Computed properties of Sn4CO (P2/m)

This crystal was derived from Zr4CO (P2/m) by replacing Zr by Sn.

Our DFT code relaxed the cell in PBEsol, with our DFT code's soft PAW datasets, plane waves to 420 eV, Gaussian smearing of 0.1 eV. A copy was also relaxed with the hybrid HSE06 (our DFT code), r2SCAN (our DFT code) and MS0 (VASP).

Computing times, on virtual CPUs of a shared AMD EPYC server
Method | k-points | One run
PBEsol (our DFT code) | 7×11×7 | 47 s on 1 CPU
r2SCAN (our DFT code) | 7×11×7 | 49 s on 1 CPU
MS0 (VASP) | 7×11×7 | not given
HSEsol (our DFT code) | 6×9×6 | 80 s on 4 CPUs
HSE06 (our DFT code) | 6×9×6 | 1.8 min on 4 CPUs
One run is the wall time to compute the 6-atom cell from scratch, at fixed geometry with those k-points, plus any analysis of its bands, orbitals and charges, which differs between methods.

A machine-learned potential finds that this structure, once disturbed, distorts and gains at least 82 meV per atom. The formation energy's elemental references include diamond-cubic C. HSE06 tends to make a metal's bands too wide and its moments too large, so a GGA is often nearer to measurement. MS0 is the first meta-GGA “made simple”. The density of states is a broadened average over interpolated bands, and can be 20% or more from the value at the Fermi level itself.

The crystal is monoclinic (P2/m). Its primitive cell in extended XYZ format, in Å:
6
Lattice="6.1168 0 -0.1612 0 3.3372 0 -0.221 0 5.6438" pbc="T T T"
C 0 0 0
O -0.111 1.669 2.822
Sn 1.436 0 3.878
Sn 4.46 0 1.605
Sn 1.373 1.669 0.992
Sn 4.523 1.669 4.491

Property | PBEsol | HSE06 | r2SCAN | MS0
Formation energy (eV/atom) | 0.096 | 0.299 | 0.219 | 0.207
Volume per atom (Å³) | 19.18 | 19.80 | 20.49 | 18.97
Bulk modulus (GPa) | 55 | 46 | 36 | n/a
Density of states at E_F (states/eV per atom) | 0.30 | 0.25 | 0.27 | 0.29
Shear modulus (GPa) | 14 | 16 | 9 | n/a
Debye temperature from elasticity (K) | 175 | 188 | 144 | n/a
Highest phonon at Γ (cm⁻¹) | 406 | 448 | 436 | n/a

It has no band gap in PBEsol. It has none in HSEsol or HSE06 either. The machine-learned potential MACE-MPA-0 has no result, as it relaxes the crystal to another structure.

At 0 K, PBEsol finds it unstable, with imaginary vibration at the zone centre (down to 128i cm⁻¹). In PBEsol it is unstable against its elements.